Relaxed structures: HfZrCl8

Shear strain was applied to HfZrCl8 between [100] and [010]. The strain is the decrease of the right angle between them, in hundredths of a radian. Indices refer to the conventional cell of the ordered crystal (P2). Only the atoms relaxed in the strained cells.

HfZrCl8 (P2), relaxed in PBE+D3(BJ) (GPAW):
{"group": "P2", "cell": {"a": 6.192, "b": 7.371, "c": 6.308, "beta": 108.76}, "sites": [["Cl", "2e", 0.2331, 0.8656, 0.2548], ["Cl", "2e", 0.2447, 0.392, 0.2296], ["Cl", "2e", 0.2526, 0.6096, 0.7707], ["Cl", "2e", 0.2674, 0.134, 0.7417], ["Hf", "1a", 0, 0.6641, 0], ["Zr", "1c", 0.5, 0.3335, 0]]}

HfZrCl8 (P2), +0.75% shear strain between [100] and [010], relaxed in PBE+D3(BJ) (GPAW):
10
Lattice="6.192 0.0229 -0.0054 0.028 7.3728 -0.0005 -2.0245 -0.0073 5.9745" pbc="T T T"
Cl 2.727 0.998 1.446
Cl -0.378 6.379 1.459
Cl -0.498 2.886 1.617
Cl 2.576 4.502 1.612
Zr 3.648 2.473 2.982
Hf 0.548 4.898 2.986
Cl 4.712 4.514 4.35
Cl 1.603 2.899 4.358
Cl 4.562 1.005 4.53
Cl 1.478 6.388 4.502

HfZrCl8 (P2), +1.5% shear strain between [100] and [010], relaxed in PBE+D3(BJ) (GPAW):
10
Lattice="6.192 0.0461 -0.0054 0.0557 7.3728 -0.0005 -2.0245 -0.0148 5.9745" pbc="T T T"
Cl 2.739 1.009 1.451
Cl -0.363 6.377 1.454
Cl -0.482 2.882 1.619
Cl 2.588 4.509 1.611
Zr 3.665 2.486 2.981
Hf 0.56 4.9 2.987
Cl 4.724 4.534 4.348
Cl 1.62 2.907 4.36
Cl 4.574 1.022 4.535
Cl 1.492 6.394 4.497

HfZrCl8 (P2), +2.25% shear strain between [100] and [010], relaxed in PBE+D3(BJ) (GPAW):
10
Lattice="6.192 0.0692 -0.0054 0.0835 7.3728 -0.0005 -2.0245 -0.0224 5.9745" pbc="T T T"
Cl -0.349 6.374 1.449
Cl 2.751 1.02 1.456
Cl -0.465 2.877 1.621
Cl 2.601 4.517 1.609
Zr 3.682 2.5 2.98
Hf 0.572 4.902 2.987
Cl 4.736 4.554 4.346
Cl 1.636 2.915 4.362
Cl 4.586 1.04 4.54
Cl 1.507 6.399 4.493
